Relaxed structures: Mg3P2O8

In Mg3P2O8, every Mg atom was replaced by Ca, Co or Zn. Each began in the structure of Mg3P2O8, and the atoms and the lattice relaxed within its symmetry.

Ca3P2O8 (Cmce), relaxed in PBEsol (VASP):
{"group": "Cmce", "cell": {"a": 6.592, "b": 11.617, "c": 8.554}, "sites": [["Ca", "4a", 0, 0, 0], ["Ca", "8e", 0.25, 0.1514, 0.75], ["O", "8f", 0, 0.0072, 0.2673], ["O", "8f", 0, 0.2253, 0.2821], ["O", "16g", 0.1961, 0.1159, 0.483], ["P", "8f", 0, 0.1137, 0.3834]]}

Co3P2O8 (Cmce), spin-polarized, relaxed in PBEsol (VASP):
{"group": "Cmce", "cell": {"a": 5.69, "b": 11.046, "c": 7.947}, "sites": [["Co", "4a", 0, 0, 0], ["Co", "8e", 0.25, 0.125, 0.75], ["O", "8f", 0, 0.0167, 0.2588], ["O", "8f", 0, 0.2457, 0.278], ["O", "16g", 0.2237, 0.122, 0.494], ["P", "8f", 0, 0.129, 0.385]]}

Zn3P2O8 (Cmce), unstable to distortion according to a learned potential, relaxed in r2SCAN (VASP):
{"group": "Cmce", "cell": {"a": 6.144, "b": 13.389, "c": 7.08}, "sites": [["O", "8f", 0, 0.0334, 0.7405], ["O", "8f", 0, 0.2217, 0.7045], ["O", "16g", 0.2085, 0.116, 0.4785], ["P", "8f", 0, 0.1179, 0.6011], ["Zn", "4a", 0, 0, 0], ["Zn", "8e", 0.25, 0.1922, 0.25]]}

Zn3P2O8 (Cmce), unstable to distortion according to a learned potential, relaxed in PBEsol (VASP):
{"group": "Cmce", "cell": {"a": 6.164, "b": 13.485, "c": 7.046}, "sites": [["O", "8f", 0, 0.033, 0.7406], ["O", "8f", 0, 0.2217, 0.7046], ["O", "16g", 0.2098, 0.1158, 0.477], ["P", "8f", 0, 0.1178, 0.6001], ["Zn", "4a", 0, 0, 0], ["Zn", "8e", 0.25, 0.1936, 0.25]]}
